Relaxed structures: BeGePAs

Films of BeGePAs with (11-20) faces were cut to different thicknesses. Each has the bulk's composition, and bare surfaces. Indices refer to the conventional cell of the ordered crystal (R3m). The in-plane lattice was held at the bulk's, and all atoms relaxed.

BeGePAs (R3m), relaxed in PBE (Quantum ESPRESSO):
{"group": "R3m", "cell": {"a": 3.784, "c": 18.344}, "sites": [["As", "3a", 0, 0, 0.1356], ["Be", "3a", 0, 0, 0.4955], ["Ge", "3a", 0, 0, 0.0041], ["P", "3a", 0, 0, 0.6148]]}

The (11-20) surface of BeGePAs (R3m), 3.8 Å film, relaxed in PBE (Quantum ESPRESSO):
8
Lattice="6.4933 0 0 -2.2051 6.1719 0 0 0 14.8948" pbc="T T F"
As 1.008 4.077 6.197
P 5.123 0.799 6.474
Ge -0.868 2.978 7.116
Be 1.139 6.033 7.264
Be 2.241 2.947 7.631
Ge -1.971 6.064 7.778
P 4.021 3.885 8.42
As 2.111 0.991 8.698

The (11-20) surface of BeGePAs (R3m), 5.7 Å film, relaxed in PBE (Quantum ESPRESSO):
12
Lattice="6.4933 0 0 -2.2051 6.1719 0 0 0 16.7896" pbc="T T F"
As 1.155 3.95 6.242
P 5.325 0.71 6.355
Ge -0.903 2.958 6.863
Be 1.214 6.079 6.935
Ge 6.384 0.092 8.395
As 2.175 0.953 8.395
Be 1.811 3.185 8.395
P 3.952 3.863 8.395
Ge -0.903 2.958 9.927
Be 1.214 6.079 9.855
P 5.325 0.71 10.434
As 1.155 3.95 10.548

The (11-20) surface of BeGePAs (R3m), 7.6 Å film, relaxed in PBE (Quantum ESPRESSO):
16
Lattice="6.4933 0 0 -2.2051 6.1719 0 0 0 18.6844" pbc="T T F"
As 1.183 3.941 6.168
P 5.301 0.715 6.409
Ge -0.832 2.975 6.869
Be 1.195 6.028 6.974
Ge 6.448 0.054 8.344
Be 1.948 3.138 8.291
P 4.044 3.837 8.369
As 2.215 0.915 8.461
As 1.112 4.001 10.223
P 5.147 0.751 10.315
Ge 5.345 3.14 10.34
Be 3.051 0.052 10.393
Be 2.297 2.942 11.71
Ge -1.935 6.061 11.815
P 4.199 3.801 12.276
As 2.286 0.855 12.517

The (11-20) surface of BeGePAs (R3m), 9.5 Å film, relaxed in PBE (Quantum ESPRESSO):
20
Lattice="6.4933 0 0 -2.2051 6.1719 0 0 0 20.5793" pbc="T T F"
As 1.204 3.915 6.195
P 5.344 0.702 6.396
Ge -0.823 2.955 6.865
Be 1.238 6.021 6.942
Be 1.936 3.115 8.338
Ge -0.011 0.067 8.359
As 2.25 0.903 8.401
P 4.031 3.846 8.365
Be 3.125 0.045 10.29
P 5.193 0.729 10.29
Ge 5.332 3.133 10.29
As 1.128 3.963 10.29
Ge -0.011 0.067 12.22
As 2.25 0.903 12.178
Be 1.936 3.115 12.242
P 4.031 3.846 12.214
Be 1.238 6.021 13.638
Ge -0.823 2.955 13.715
P 5.344 0.702 14.184
As 1.204 3.915 14.385
